Relaxed structures: Cu2CdSnSe4

In Cu2CdSnSe4, every Se atom was replaced by S or Te. Each began in the structure of Cu2CdSnSe4, and the atoms and the lattice relaxed within its symmetry.

Cu2CdSnSe4 (I-42m), relaxed in PBE (CP2K):
{"group": "I-42m", "cell": {"a": 5.951, "c": 11.68}, "sites": [["Cd", "2a", 0, 0, 0], ["Cu", "4d", 0, 0.5, 0.25], ["Se", "8i", 0.2451, 0.2451, 0.3589], ["Sn", "2b", 0, 0, 0.5]]}

Cu2CdSnS4 (I-42m), relaxed in PBE (CP2K):
{"group": "I-42m", "cell": {"a": 5.66, "c": 11.076}, "sites": [["Cd", "2a", 0, 0, 0], ["Cu", "4d", 0, 0.5, 0.25], ["S", "8i", 0.2424, 0.2424, 0.359], ["Sn", "2b", 0, 0, 0.5]]}

Cu2CdSnS4 (I-42m), held on the lattice of Cu2CdSnSe4, relaxed in PBE (CP2K):
{"group": "I-42m", "cell": {"a": 5.951, "c": 11.678}, "sites": [["Cd", "2a", 0, 0, 0], ["Cu", "4d", 0, 0.5, 0.25], ["S", "8i", 0.2405, 0.2405, 0.3617], ["Sn", "2b", 0, 0, 0.5]]}
